Zr2VReGe2 (P-4m2)

This crystal was built from Zr2VMnGe2 (P-4m2) by replacing Mn by Re.

We optimised the atoms and lattice with plane-wave PBEsol in VASP, keeping the symmetry. For comparison we relaxed it with r2SCAN (our DFT code) and LDA (our DFT code).

Computing times, on virtual CPUs of a shared AMD EPYC server
Method | k-points | One run
PBEsol (VASP) | 11×11×6 | not given
LDA (our DFT code) | 11×11×6 | 44 s on 1 CPU
MS-PBEl (VASP) | 11×11×6 | not given
r2SCAN (our DFT code) | 11×11×6 | 51 s on 1 CPU
PBEsol+DMFT (w2dynamics) | 12×12×6 | not given
One run is the wall time to compute the 6-atom cell from scratch, at fixed geometry with those k-points, plus any analysis of its bands, orbitals and charges, which differs between methods. DMFT's k-points and times are for primitive cells, which can have fewer atoms, and one run covers its bands and all the iterations of its loop.

A machine-learned potential finds that this structure, once disturbed, distorts and gains at least 10 meV per atom. The density of states is a broadened average over interpolated bands, and can be 20% or more from the value at the Fermi level itself.

The crystal is tetragonal, P-4m2 (No. 115), with a = 3.733 Å, c = 7.157 Å. Its sites are V 1a (0, 0, 0); Re 1b (1/2, 1/2, 0); Ge 2g (1/2, 0, 0.255); Zr 2g (0, 1/2, 0.353).

Property | PBEsol | r2SCAN | LDA
Formation energy (eV/atom) | −0.637 | −0.650 | −0.646
Volume per atom (Å³) | 16.62 | 16.96 | 16.23
Density of states at E_F (states/eV per atom) | 0.76 | 0.72 | 0.74
Highest phonon at Γ (cm⁻¹) | n/a | 303 | 302

It has no band gap in PBEsol, and the states at the Fermi level are mainly V d, Zr d and Re d. Dynamical mean-field theory (PBEsol+DMFT in w2dynamics; U = 4.9 eV and J = 0.64 eV on V d) describes the paramagnet at 600 K. Such results depend on U and J. The paramagnet is a Fermi liquid. It has a mass enhancement of 1.1 and no large unscreened d moment.

At 0 K, LDA finds a vibration that is very soft or unstable.